Relaxed structures: Ga2AlSb3

Films of Ga2AlSb3 with (110) faces were cut to different thicknesses. Each has the bulk's composition, and bare surfaces. Indices refer to the conventional cell of the ordered crystal (C2221). On the cubic axes of the simpler crystal in which Al and Ga aren't told apart, (110) is of the type {310}. The in-plane lattice was held at the bulk's, and all atoms relaxed.

Ga2AlSb3 (C2221), relaxed in PBEsol:
{"group": "C222_1", "cell": {"a": 6.127, "b": 18.38, "c": 6.127}, "sites": [["Al", "4b", 0, 0.4164, 0.75], ["Ga", "4b", 0, 0.0836, 0.75], ["Ga", "4b", 0, 0.2496, 0.25], ["Sb", "4a", 0.2479, 0, 0.5], ["Sb", "8c", 0.2493, 0.167, 0.9981]]}

The (110) surface of Ga2AlSb3 (C2221), 5.8 Å film, relaxed in PBEsol:
12
Lattice="6.1274 0 0 0 9.687 0 0 0 17.8407" pbc="T T F"
Sb 2.469 5.747 6.944
Sb 0.335 7.651 7.134
Sb 2.345 1.557 7.722
Al 5.862 0.589 7.853
Ga 1.257 3.856 8.423
Ga 4.583 6.481 8.532
Ga 1.519 9.018 9.309
Ga 4.321 1.955 9.418
Al 2.798 5.223 9.988
Sb 5.408 4.255 10.119
Sb 3.399 7.848 10.707
Sb 5.532 0.064 10.897

The (110) surface of Ga2AlSb3 (C2221), 11.6 Å film, relaxed in PBEsol:
24
Lattice="6.1274 0 0 0 9.687 0 0 0 23.6533" pbc="T T F"
Sb 2.407 5.945 6.595
Sb 0.346 7.93 7.27
Al 5.958 1.204 7.949
Ga 1.769 3.812 8.013
Sb 2.955 1.413 8.233
Ga 4.464 6.449 8.291
Sb 5.719 4.334 9.4
Ga 1.475 9.096 9.435
Ga 4.293 2.302 10.391
Sb 3.094 7.262 10.426
Al 1.386 5.337 11.166
Sb 5.963 0.433 11.319
Sb 2.899 3.441 12.335
Al 4.449 8.224 12.488
Sb 0.03 6.299 13.227
Ga 1.229 1.572 13.262
Ga 4.539 4.465 14.219
Sb 2.655 9.227 14.253
Sb 6.019 2.461 15.42
Ga 1.4 7.112 15.362
Ga 4.833 0.062 15.641
Al 2.894 2.67 15.704
Sb 3.409 5.631 16.383
Sb 5.47 7.616 17.059

The (110) surface of Ga2AlSb3 (C2221), 17.4 Å film, relaxed in PBEsol:
36
Lattice="6.1274 0 0 0 9.687 0 0 0 29.4658" pbc="T T F"
Sb 2.432 5.917 6.584
Sb 0.356 7.893 7.244
Al 6.027 1.198 7.845
Ga 1.787 3.772 7.995
Sb 3.051 1.407 8.215
Ga 4.478 6.414 8.312
Ga 1.516 9.102 9.37
Sb 5.79 4.351 9.452
Ga 4.374 2.3 10.381
Sb 3.089 7.267 10.426
Sb 6.068 0.442 11.291
Al 1.41 5.349 11.265
Sb 2.926 3.391 12.299
Al 4.539 8.244 12.401
Ga 1.413 1.449 13.254
Sb 6.093 6.293 13.307
Ga 4.519 4.36 14.196
Sb 2.936 9.229 14.288
Sb 6 2.394 15.178
Ga 1.456 7.263 15.27
Ga 4.477 0.488 16.211
Sb 3.029 5.331 16.159
Al 1.475 3.38 17.065
Sb 5.99 8.232 17.167
Sb 3.004 1.494 18.175
Al 4.474 6.274 18.201
Sb 0.025 4.356 19.04
Ga 1.311 9.323 19.085
Sb 2.727 7.272 20.014
Ga 4.58 2.521 20.096
Ga 1.414 5.21 21.154
Sb 6.115 0.529 21.251
Ga 4.851 7.851 21.471
Al 2.963 0.738 21.621
Sb 3.42 3.731 22.221
Sb 5.496 5.706 22.882
